Relaxed structures: MgLa2NbO6

Films of MgLa2NbO6 with (11-20) faces were cut to different thicknesses. Each has the bulk's composition, and bare surfaces. The in-plane lattice was held at the bulk's, and all atoms relaxed.

The (11-20) surface of MgLa2NbO6 (R-3), 5.7 Å film, relaxed in r2SCAN:
20
Lattice="5.5399 0.0036 0 -0.4403 7.9748 0 0 0 18.2657" pbc="T T F"
O 0.877 4.082 6.68
O 4.127 7.85 6.784
O 2.817 1.972 7.381
La 0.119 2.125 7.42
La -0.06 5.974 7.628
Nb 3.03 0.119 7.846
Mg 2.494 3.995 7.864
O 2.357 6.042 8.188
O 4.366 3.915 8.588
O 1.143 0.378 8.749
O 1.407 3.611 9.517
O 3.724 0.078 9.677
O -0.247 5.922 10.078
Nb 5.06 3.873 10.42
Mg -0.384 7.969 10.402
La 2.169 5.99 10.638
La 2.431 1.864 10.846
O 5.272 2.021 10.885
O 3.522 4.118 11.481
O 1.232 7.882 11.585

The (11-20) surface of MgLa2NbO6 (R-3), 5.7 Å film, relaxed in PBEsol:
20
Lattice="5.5072 -0.0002 0 -0.443 7.9312 0 0 0 18.2657" pbc="T T F"
O 0.856 4.076 6.676
O 4.118 7.808 6.812
O 2.779 1.959 7.356
La 0.134 2.113 7.43
La -0.057 5.946 7.642
Mg 2.48 3.978 7.846
Nb 3.018 0.127 7.866
O 2.338 6.017 8.198
O 4.347 3.887 8.568
O 1.143 0.386 8.767
O 1.389 3.579 9.499
O 3.692 0.078 9.697
O -0.248 5.88 10.068
Nb 5.021 3.838 10.4
Mg -0.391 7.919 10.42
La 2.146 5.95 10.624
La 2.398 1.852 10.835
O 5.26 2.006 10.91
O 3.478 4.089 11.454
O 1.233 7.821 11.589

The (11-20) surface of MgLa2NbO6 (R-3), 8.6 Å film, relaxed in r2SCAN:
30
Lattice="5.5399 0.0036 0 -0.4403 7.9748 0 0 0 21.1279" pbc="T T F"
O 4.15 7.902 6.65
O 0.699 4.112 6.801
O 2.71 2.007 7.257
La 0.047 2.091 7.561
La -0.044 6.099 7.61
Nb 3.005 0.163 7.65
Mg 2.475 3.993 7.807
O 2.497 6.012 8.075
O 1.209 0.403 8.893
O 4.205 3.644 8.951
O 3.832 0.18 9.471
O 1.413 3.651 9.498
O -0.19 5.927 10.071
La 2.473 6.076 10.483
Mg 0 0 10.564
La 2.627 1.902 10.645
Nb -0.22 3.987 10.564
O 5.29 2.052 11.057
O 3.686 4.328 11.63
O 1.268 7.799 11.657
O 0.894 4.334 12.177
O 3.891 7.576 12.235
O 2.602 1.967 13.053
Mg 2.625 3.985 13.321
La 5.144 1.879 13.518
Nb 2.095 7.815 13.477
La 5.052 5.888 13.567
O 2.389 5.972 13.871
O 4.4 3.867 14.327
O 0.95 0.077 14.478

The (11-20) surface of MgLa2NbO6 (R-3), 8.6 Å film, relaxed in PBEsol:
30
Lattice="5.5072 -0.0002 0 -0.443 7.9312 0 0 0 21.1279" pbc="T T F"
O 4.136 7.859 6.677
O 0.671 4.102 6.814
O 2.672 1.994 7.238
La 0.047 2.081 7.583
La -0.046 6.078 7.631
Nb 2.989 0.171 7.674
Mg 2.459 3.973 7.797
O 2.475 5.991 8.083
O 1.206 0.405 8.897
O 4.175 3.605 8.956
O 3.8 0.186 9.486
O 1.409 3.624 9.5
O -0.198 5.899 10.057
La 2.453 6.033 10.475
Mg 0 0 10.564
Nb -0.222 3.966 10.564
La 2.611 1.898 10.653
O 5.262 2.032 11.071
O 3.655 4.308 11.628
O 1.264 7.745 11.642
O 0.89 4.326 12.172
O 3.858 7.526 12.231
O 2.59 1.941 13.045
Mg 2.605 3.958 13.331
La 5.11 1.853 13.497
La 5.017 5.85 13.544
Nb 2.075 7.76 13.454
O 2.392 5.937 13.89
O 4.393 3.829 14.314
O 0.928 0.072 14.451

The (11-20) surface of MgLa2NbO6 (R-3), 11.4 Å film, relaxed in r2SCAN:
40
Lattice="5.5399 0.0036 0 -0.4403 7.9748 0 0 0 23.9901" pbc="T T F"
O 4.153 7.91 6.598
O 0.669 4.113 6.81
O 2.689 2.024 7.262
La 0.056 2.057 7.52
La 0.021 6.168 7.547
Nb 3.022 0.179 7.624
Mg 2.456 4.007 7.79
O 2.518 6.005 8.088
O 1.223 0.443 8.952
O 4.142 3.571 9.024
O 3.816 0.138 9.517
O 1.406 3.705 9.506
O -0.194 5.92 10.071
La 2.622 1.91 10.547
Nb 5.285 4 10.536
La 2.456 6.063 10.469
Mg 0.019 0 10.553
O 5.343 2.045 11.037
O 3.73 4.372 11.725
O 1.223 7.707 11.79
O 0.887 4.257 12.2
O 3.919 7.596 12.266
O 2.746 1.948 12.953
La -0.073 2.079 13.443
Mg 2.53 3.989 13.437
La 5.193 5.905 13.521
Nb 2.364 7.967 13.454
O 2.304 6.044 13.919
O 1.144 0.284 14.485
O 4.274 3.854 14.473
O 3.948 0.421 14.966
O 1.327 3.547 15.038
O 5.132 5.963 15.902
Mg -0.346 7.957 16.2
Nb 5.067 3.814 16.366
La 2.088 5.796 16.443
La 2.494 1.932 16.47
O 5.401 1.969 16.728
O 1.441 7.851 17.181
O 3.497 4.058 17.392

The (11-20) surface of MgLa2NbO6 (R-3), 11.4 Å film, relaxed in PBEsol:
40
Lattice="5.5072 -0.0002 0 -0.443 7.9312 0 0 0 23.9901" pbc="T T F"
O 4.141 7.871 6.634
O 0.645 4.108 6.834
O 2.653 2.01 7.254
La 0.057 2.053 7.556
La 0.015 6.146 7.584
Nb 3.012 0.187 7.658
Mg 2.445 3.992 7.79
O 2.504 5.99 8.103
O 1.227 0.444 8.96
O 4.114 3.529 9.035
O 3.789 0.146 9.532
O 1.405 3.687 9.518
O -0.203 5.893 10.057
Nb 5.25 3.977 10.547
La 2.438 6.027 10.471
La 2.606 1.91 10.556
Mg -0.418 7.93 10.561
O 5.315 2.026 11.051
O 3.695 4.359 11.725
O 1.221 7.655 11.781
O 0.868 4.242 12.209
O 3.901 7.537 12.265
O 2.724 1.94 12.94
La -0.074 2.056 13.434
Mg 2.507 3.967 13.429
Nb 2.346 7.919 13.443
La 5.158 5.869 13.52
O 2.293 6.004 13.933
O 1.127 0.278 14.472
O 4.25 3.82 14.458
O 3.926 0.437 14.955
O 1.305 3.522 15.03
O 5.092 5.907 15.887
Mg -0.356 7.905 16.2
Nb 5.027 3.779 16.333
La 2.475 1.912 16.434
La 2.074 5.751 16.406
O 5.386 1.955 16.736
O 1.444 7.788 17.157
O 3.455 4.025 17.357
